Relaxed structures: Ta3W3Mo2

In Ta3W3Mo2, every Mo atom was replaced by Ti, Cr or Ru. Each began in the structure of Ta3W3Mo2, and the atoms and the lattice relaxed within its symmetry.

Ta3W3Cr2 (Immm), relaxed in PBEsol:
{"group": "Immm", "cell": {"a": 3.144, "b": 4.481, "c": 17.402}, "sites": [["Cr", "4i", 0, 0, 0.248], ["Ta", "2a", 0, 0, 0], ["Ta", "4j", 0, 0.5, 0.1314], ["W", "2c", 0, 0, 0.5], ["W", "4j", 0, 0.5, 0.3657]]}

Ta3W3Cr2 (Immm), relaxed in HSE06:
{"group": "Immm", "cell": {"a": 3.161, "b": 4.534, "c": 17.344}, "sites": [["Cr", "4i", 0, 0, 0.2481], ["Ta", "2a", 0, 0, 0], ["Ta", "4j", 0, 0.5, 0.132], ["W", "2c", 0, 0, 0.5], ["W", "4j", 0, 0.5, 0.3634]]}

Ta3W3Ru2 (Immm), unstable to distortion according to a learned potential, relaxed in PBEsol:
{"group": "Immm", "cell": {"a": 3.179, "b": 4.507, "c": 17.663}, "sites": [["Ru", "4i", 0, 0, 0.2465], ["Ta", "2a", 0, 0, 0], ["Ta", "4j", 0, 0.5, 0.1291], ["W", "2c", 0, 0, 0.5], ["W", "4j", 0, 0.5, 0.3704]]}

Ta3W3Ru2 (Immm), unstable to distortion according to a learned potential, relaxed in HSE06:
{"group": "Immm", "cell": {"a": 3.188, "b": 4.528, "c": 17.689}, "sites": [["Ru", "4i", 0, 0, 0.2467], ["Ta", "2a", 0, 0, 0], ["Ta", "4j", 0, 0.5, 0.1291], ["W", "2c", 0, 0, 0.5], ["W", "4j", 0, 0.5, 0.3694]]}

Ta3W3Cr2 (Immm), held on the lattice of Ta3W3Mo2, relaxed in r2SCAN:
{"group": "Immm", "cell": {"a": 3.206, "b": 4.552, "c": 18.094}, "sites": [["Cr", "4i", 0, 0, 0.2474], ["Ta", "2a", 0, 0, 0], ["Ta", "4j", 0, 0.5, 0.1309], ["W", "2c", 0, 0, 0.5], ["W", "4j", 0, 0.5, 0.3651]]}

Ta3W3Cr2 (Immm), held on the lattice of Ta3W3Mo2, relaxed in PBEsol:
{"group": "Immm", "cell": {"a": 3.188, "b": 4.524, "c": 17.996}, "sites": [["Cr", "4i", 0, 0, 0.2476], ["Ta", "2a", 0, 0, 0], ["Ta", "4j", 0, 0.5, 0.1309], ["W", "2c", 0, 0, 0.5], ["W", "4j", 0, 0.5, 0.3656]]}

Ta3W3Cr2 (Immm), held on the lattice of Ta3W3Mo2, relaxed in HSE06:
{"group": "Immm", "cell": {"a": 3.196, "b": 4.554, "c": 18.038}, "sites": [["Cr", "4i", 0, 0, 0.2477], ["Ta", "2a", 0, 0, 0], ["Ta", "4j", 0, 0.5, 0.1316], ["W", "2c", 0, 0, 0.5], ["W", "4j", 0, 0.5, 0.3632]]}
